Monoclinic Pt2NiZn from first principles

This crystal was modelled from Pt2NiCd (C2/m; itself made from PtAu by substitution) by replacing Cd by Zn.

We optimised the atoms and lattice with plane-wave LDA in VASP, keeping the symmetry. For comparison we relaxed it with the machine-learned potential PET-OMat-S.

Computing times, on virtual CPUs of a shared server
Method | k-points | One run
LDA (VASP) | 15×15×8 | 1.9 min on 4 CPUs
PET-OMat-S | n/a | under 1 s on 1 CPU
One run is the wall time to compute the 4-atom cell from scratch, at fixed geometry with those k-points, plus any analysis of its bands, orbitals and charges, which differs between methods.

The density of states is a broadened average over interpolated bands, and can be 20% or more from the value at the Fermi level itself. The properties listed below are for a state with no moment on Ni. The Fermi velocity is from interpolated bands, which at times puts it 10 to 20% too low.

The crystal is monoclinic (C2/m). Its primitive cell in extended XYZ format, in Å:
4
Lattice="0.8765 -4.1724 -1.3603 0.8765 -4.1724 1.3603 -4.66 -0.0758 0" pbc="T T T"
Ni -1.453 -4.21 0
Zn 0 0 0
Pt 0.132 -6.282 0
Pt -3.039 -2.139 0

At 0 K, local-orbital LDA in the program SIESTA finds no imaginary vibration at the zone centre.

Property | LDA | PET-OMat-S
Formation energy (eV/atom) | −0.262 | −0.279
Volume per atom (Å³) | 13.27 | 14.07
Bulk modulus (GPa) | n/a | 189
Density of states at E_F (states/eV per atom) | 0.90 | n/a
Shear modulus (GPa) | n/a | 68
Debye temperature from elasticity (K) | n/a | 293
Highest phonon at Γ (cm⁻¹) | n/a | 234
Mean Fermi velocity (10⁵ m/s) | 3.5 | n/a

It has no band gap in LDA, and the states at the Fermi level are mainly Ni d and Pt d. Local-orbital LDA in the program SIESTA disagrees on the bulk modulus, giving 257 GPa.